Relaxed structures: Sc2Pt2Pd2ZnCd

In Sc2Pt2Pd2ZnCd, a fraction x of the Pt atoms was replaced by Ni. Every composition used one cell of 16 atoms with 4 of these sites, and the atoms and the lattice relaxed.

Sc2Pt2Pd2ZnCd (P-4m2), relaxed in r2SCAN (VASP):
{"group": "P-4m2", "cell": {"a": 4.207, "c": 7.417}, "sites": [["Cd", "1b", 0.5, 0.5, 0], ["Pd", "2g", 0, 0.5, 0.26], ["Pt", "2g", 0, 0.5, 0.7386], ["Sc", "1a", 0, 0, 0], ["Sc", "1c", 0.5, 0.5, 0.5], ["Zn", "1d", 0, 0, 0.5]]}

Sc2Pt2Pd2ZnCd (P-4m2), relaxed in PBEsol (VASP):
{"group": "P-4m2", "cell": {"a": 4.141, "c": 7.456}, "sites": [["Cd", "1b", 0.5, 0.5, 0], ["Pd", "2g", 0, 0.5, 0.2596], ["Pt", "2g", 0, 0.5, 0.7394], ["Sc", "1a", 0, 0, 0], ["Sc", "1c", 0.5, 0.5, 0.5], ["Zn", "1d", 0, 0, 0.5]]}

Sc4NiPt3Pd4Zn2Cd2 (Fmm2), relaxed in PBEsol (VASP):
{"group": "Fmm2", "cell": {"a": 8.225, "b": 8.281, "c": 14.804}, "sites": [["Cd", "8d", 0.2436, 0, 0.7475], ["Ni", "4a", 0, 0, 0.6195], ["Pd", "4a", 0, 0, 0.379], ["Pd", "4a", 0, 0, 0.8809], ["Pd", "8b", 0.25, 0.25, 0.1198], ["Pt", "4a", 0, 0, 0.1197], ["Pt", "8b", 0.25, 0.25, 0.3803], ["Sc", "8c", 0, 0.2478, 0.2498], ["Sc", "8d", 0.2472, 0, 0.5011], ["Zn", "8c", 0, 0.2472, 0.5019]]}

Sc2NiPtPd2ZnCd (I212121), relaxed in PBEsol (VASP):
{"group": "I2_12_12_1", "cell": {"a": 5.81, "b": 5.81, "c": 14.713}, "sites": [["Cd", "4b", 0.25, 0.0106, 0.5], ["Ni", "4c", 0, 0.25, 0.3697], ["Pd", "4c", 0, 0.25, 0.1293], ["Pd", "4c", 0, 0.25, 0.6312], ["Pt", "4c", 0, 0.25, 0.8696], ["Sc", "4a", 0.2446, 0, 0.25], ["Sc", "4b", 0.25, 0.4971, 0], ["Zn", "4a", 0.2447, 0.5, 0.25]]}

Sc4Ni3PtPd4Zn2Cd2 (Fmm2), relaxed in PBEsol (VASP):
{"group": "Fmm2", "cell": {"a": 8.162, "b": 8.223, "c": 14.558}, "sites": [["Cd", "8c", 0, 0.2456, 0.2476], ["Ni", "4a", 0, 0, 0.3804], ["Ni", "8b", 0.25, 0.25, 0.1197], ["Pd", "4a", 0, 0, 0.1183], ["Pd", "4a", 0, 0, 0.6204], ["Pd", "8b", 0.25, 0.25, 0.3803], ["Pt", "4a", 0, 0, 0.8805], ["Sc", "8c", 0, 0.2474, 0.5014], ["Sc", "8d", 0.2492, 0, 0.7492], ["Zn", "8d", 0.2474, 0, 0.5019]]}

Sc2Ni2Pd2ZnCd (P-4m2), relaxed in r2SCAN (VASP):
{"group": "P-4m2", "cell": {"a": 4.352, "c": 6.531}, "sites": [["Cd", "1b", 0.5, 0.5, 0], ["Ni", "2g", 0, 0.5, 0.7363], ["Pd", "2g", 0, 0.5, 0.2641], ["Sc", "1a", 0, 0, 0], ["Sc", "1c", 0.5, 0.5, 0.5], ["Zn", "1d", 0, 0, 0.5]]}

Sc2Ni2Pd2ZnCd (P-4m2), relaxed in PBEsol (VASP):
{"group": "P-4m2", "cell": {"a": 4.304, "c": 6.525}, "sites": [["Cd", "1b", 0.5, 0.5, 0], ["Ni", "2g", 0, 0.5, 0.7365], ["Pd", "2g", 0, 0.5, 0.2637], ["Sc", "1a", 0, 0, 0], ["Sc", "1c", 0.5, 0.5, 0.5], ["Zn", "1d", 0, 0, 0.5]]}
